Relaxed structures: AlB3N4

A uniaxial stress strained AlB3N4 along [111]. Positive strain is tensile. The atoms and the rest of the lattice relaxed, so that the only stress is the imposed one.

AlB3N4 (P-43m), relaxed in r2SCAN (VASP):
{"group": "P-43m", "cell": {"a": 3.823}, "sites": [["Al", "1b", 0.5, 0.5, 0.5], ["B", "3d", 0, 0, 0.5], ["N", "4e", 0.2321, 0.2321, 0.7679]]}

AlB3N4 (P-43m), relaxed in LDA (GPAW):
{"group": "P-43m", "cell": {"a": 3.794}, "sites": [["Al", "1b", 0.5, 0.5, 0.5], ["B", "3d", 0, 0, 0.5], ["N", "4e", 0.2308, 0.2308, 0.7692]]}

AlB3N4 (P-43m), -3% uniaxial strain along [111], relaxed in r2SCAN (VASP):
{"group": "R3m", "cell": {"a": 5.432, "c": 6.424}, "sites": [["Al", "3a", 0, 0, 0.4948], ["B", "9b", 0.0013, 0.5007, 0.5007], ["N", "3a", 0, 0, 0.7674], ["N", "9b", 0.0251, 0.5125, 0.7452]]}

AlB3N4 (P-43m), -3% uniaxial strain along [111], relaxed in PBEsol (VASP):
{"group": "R3m", "cell": {"a": 5.428, "c": 6.418}, "sites": [["Al", "3a", 0, 0, 0.4945], ["B", "9b", 0.0013, 0.5006, 0.5005], ["N", "3a", 0, 0, 0.7681], ["N", "9b", 0.0264, 0.5132, 0.7452]]}

AlB3N4 (P-43m), -3% uniaxial strain along [111], relaxed in LDA (GPAW):
{"group": "R3m", "cell": {"a": 5.391, "c": 6.374}, "sites": [["Al", "3a", 0, 0, 0.4944], ["B", "9b", 0.0013, 0.5006, 0.5005], ["N", "3a", 0, 0, 0.7685], ["N", "9b", 0.027, 0.5135, 0.7451]]}

AlB3N4 (P-43m), -1.5% uniaxial strain along [111], relaxed in r2SCAN (VASP):
{"group": "R3m", "cell": {"a": 5.419, "c": 6.523}, "sites": [["Al", "3a", 0, 0, 0.4975], ["B", "9b", 0.0007, 0.5003, 0.5005], ["N", "3a", 0, 0, 0.7677], ["N", "9b", 0.0244, 0.5122, 0.7445]]}

AlB3N4 (P-43m), -1.5% uniaxial strain along [111], relaxed in PBEsol (VASP):
{"group": "R3m", "cell": {"a": 5.414, "c": 6.517}, "sites": [["Al", "3a", 0, 0, 0.4974], ["B", "9b", 0.0006, 0.5003, 0.5003], ["N", "3a", 0, 0, 0.7685], ["N", "9b", 0.0257, 0.5128, 0.7444]]}

AlB3N4 (P-43m), -1.5% uniaxial strain along [111], relaxed in LDA (GPAW):
{"group": "R3m", "cell": {"a": 5.377, "c": 6.472}, "sites": [["Al", "3a", 0, 0, 0.4974], ["B", "9b", 0.0006, 0.5003, 0.5003], ["N", "3a", 0, 0, 0.7689], ["N", "9b", 0.0263, 0.5131, 0.7442]]}

AlB3N4 (P-43m), +1.5% uniaxial strain along [111], relaxed in r2SCAN (VASP):
{"group": "R3m", "cell": {"a": 5.396, "c": 6.722}, "sites": [["Al", "3a", 0, 0, 0.4977], ["B", "9b", 0.0008, 0.5004, 0.5007], ["N", "3a", 0, 0, 0.2318], ["N", "9b", 0.1784, 0.3568, 0.5895]]}

AlB3N4 (P-43m), +1.5% uniaxial strain along [111], relaxed in PBEsol (VASP):
{"group": "R3m", "cell": {"a": 5.391, "c": 6.715}, "sites": [["Al", "3a", 0, 0, 0.4976], ["B", "9b", 0.0007, 0.5003, 0.5005], ["N", "3a", 0, 0, 0.2309], ["N", "9b", 0.1789, 0.3579, 0.59]]}

AlB3N4 (P-43m), +1.5% uniaxial strain along [111], relaxed in LDA (GPAW):
{"group": "R3m", "cell": {"a": 5.353, "c": 6.669}, "sites": [["Al", "3a", 0, 0, 0.4976], ["B", "9b", 0.0007, 0.5003, 0.5005], ["N", "3a", 0, 0, 0.2305], ["N", "9b", 0.1792, 0.3584, 0.5901]]}

AlB3N4 (P-43m), +3% uniaxial strain along [111], relaxed in r2SCAN (VASP):
{"group": "R3m", "cell": {"a": 5.385, "c": 6.821}, "sites": [["Al", "3a", 0, 0, 0.4956], ["B", "9b", 0.0017, 0.5008, 0.5017], ["N", "3a", 0, 0, 0.2316], ["N", "9b", 0.1782, 0.3565, 0.5892]]}

AlB3N4 (P-43m), +3% uniaxial strain along [111], relaxed in PBEsol (VASP):
{"group": "R3m", "cell": {"a": 5.38, "c": 6.815}, "sites": [["Al", "3a", 0, 0, 0.4955], ["B", "9b", 0.0014, 0.5007, 0.5013], ["N", "3a", 0, 0, 0.2306], ["N", "9b", 0.1787, 0.3574, 0.59]]}

AlB3N4 (P-43m), +3% uniaxial strain along [111], relaxed in LDA (GPAW):
{"group": "R3m", "cell": {"a": 5.342, "c": 6.768}, "sites": [["Al", "3a", 0, 0, 0.4954], ["B", "9b", 0.0014, 0.5007, 0.5013], ["N", "3a", 0, 0, 0.2302], ["N", "9b", 0.179, 0.3579, 0.5902]]}

AlB3N4 (P-43m), +3% uniaxial strain along [111], other dimensions held, relaxed in r2SCAN (VASP):
{"group": "R3m", "cell": {"a": 5.407, "c": 6.821}, "sites": [["Al", "3a", 0, 0, 0.4962], ["B", "9b", 0.0015, 0.5007, 0.5015], ["N", "3a", 0, 0, 0.2317], ["N", "9b", 0.1782, 0.3565, 0.5892]]}

AlB3N4 (P-43m), +3% uniaxial strain along [111], other dimensions held, relaxed in PBEsol (VASP):
{"group": "R3m", "cell": {"a": 5.402, "c": 6.815}, "sites": [["Al", "3a", 0, 0, 0.4961], ["B", "9b", 0.0013, 0.5006, 0.5012], ["N", "3a", 0, 0, 0.2308], ["N", "9b", 0.1787, 0.3575, 0.5898]]}

AlB3N4 (P-43m), +3% uniaxial strain along [111], other dimensions held, relaxed in LDA (GPAW):
{"group": "R3m", "cell": {"a": 5.365, "c": 6.768}, "sites": [["Al", "3a", 0, 0, 0.496], ["B", "9b", 0.0013, 0.5006, 0.5012], ["N", "3a", 0, 0, 0.2304], ["N", "9b", 0.179, 0.358, 0.59]]}
